Relaxed structures: GaAlP2

In GaAlP2, every P atom was replaced by As or Sb. Each began in the structure of GaAlP2, and the atoms and the lattice relaxed within its symmetry.

GaAlP2 (P2/m), relaxed in r2SCAN (our DFT code):
{"group": "P2/m", "cell": {"a": 6.674, "b": 3.855, "c": 6.834, "beta": 108.98}, "sites": [["Al", "2m", 0.4339, 0, 0.3009], ["Ga", "2n", 0.0641, 0.5, 0.6922], ["P", "2m", 0.0568, 0, 0.1716], ["P", "2n", 0.4425, 0.5, 0.8287]]}

GaAlP2 (P2/m), relaxed in PBEsol+D4 (our DFT code):
{"group": "P2/m", "cell": {"a": 6.607, "b": 3.817, "c": 6.782, "beta": 108.92}, "sites": [["Al", "2m", 0.434, 0, 0.3016], ["Ga", "2n", 0.0638, 0.5, 0.6917], ["P", "2m", 0.0565, 0, 0.172], ["P", "2n", 0.442, 0.5, 0.8284]]}

GaAlP2 (P2/m), relaxed in LDA (CP2K):
{"group": "P2/m", "cell": {"a": 6.605, "b": 3.817, "c": 6.762, "beta": 108.98}, "sites": [["Al", "2m", 0.4341, 0, 0.3016], ["Ga", "2n", 0.064, 0.5, 0.6918], ["P", "2m", 0.0571, 0, 0.1724], ["P", "2n", 0.4424, 0.5, 0.8279]]}

GaAlAs2 (P2/m), relaxed in r2SCAN (our DFT code):
{"group": "P2/m", "cell": {"a": 6.959, "b": 4.021, "c": 7.094, "beta": 109.06}, "sites": [["Al", "2m", 0.4362, 0, 0.3076], ["As", "2m", 0.0607, 0, 0.1831], ["As", "2n", 0.4388, 0.5, 0.8172], ["Ga", "2n", 0.0619, 0.5, 0.6853]]}

GaAlAs2 (P2/m), relaxed in LDA (CP2K):
{"group": "P2/m", "cell": {"a": 6.892, "b": 3.984, "c": 7.03, "beta": 109.03}, "sites": [["Al", "2m", 0.4364, 0, 0.3084], ["As", "2m", 0.0611, 0, 0.1844], ["As", "2n", 0.4383, 0.5, 0.8159], ["Ga", "2n", 0.0615, 0.5, 0.6845]]}

GaAlSb2 (P2/m), relaxed in r2SCAN (our DFT code):
{"group": "P2/m", "cell": {"a": 7.557, "b": 4.371, "c": 7.604, "beta": 109.28}, "sites": [["Al", "2m", 0.4404, 0, 0.321], ["Ga", "2n", 0.0578, 0.5, 0.6729], ["Sb", "2m", 0.0644, 0, 0.198], ["Sb", "2n", 0.4331, 0.5, 0.8026]]}

GaAlSb2 (P2/m), relaxed in PBEsol+D4 (our DFT code):
{"group": "P2/m", "cell": {"a": 7.466, "b": 4.325, "c": 7.529, "beta": 109.37}, "sites": [["Al", "2m", 0.44, 0, 0.321], ["Ga", "2n", 0.0577, 0.5, 0.6729], ["Sb", "2m", 0.0636, 0, 0.1986], ["Sb", "2n", 0.4331, 0.5, 0.8018]]}

GaAlSb2 (P2/m), relaxed in LDA (CP2K):
{"group": "P2/m", "cell": {"a": 7.451, "b": 4.316, "c": 7.521, "beta": 109.36}, "sites": [["Al", "2m", 0.4402, 0, 0.3212], ["Ga", "2n", 0.0576, 0.5, 0.6727], ["Sb", "2m", 0.0642, 0, 0.1991], ["Sb", "2n", 0.4333, 0.5, 0.8014]]}

GaAlAs2 (P2/m), held on the lattice of GaAlP2, relaxed in r2SCAN (our DFT code):
{"group": "P2/m", "cell": {"a": 6.674, "b": 3.855, "c": 6.834, "beta": 108.98}, "sites": [["Al", "2m", 0.4368, 0, 0.3091], ["As", "2m", 0.0606, 0, 0.1837], ["As", "2n", 0.4379, 0.5, 0.8166], ["Ga", "2n", 0.0611, 0.5, 0.6838]]}

GaAlAs2 (P2/m), held on the lattice of GaAlP2, relaxed in LDA (CP2K):
{"group": "P2/m", "cell": {"a": 6.605, "b": 3.817, "c": 6.762, "beta": 108.98}, "sites": [["Al", "2m", 0.4383, 0, 0.3101], ["As", "2m", 0.0626, 0, 0.1849], ["As", "2n", 0.4367, 0.5, 0.8152], ["Ga", "2n", 0.0596, 0.5, 0.6832]]}
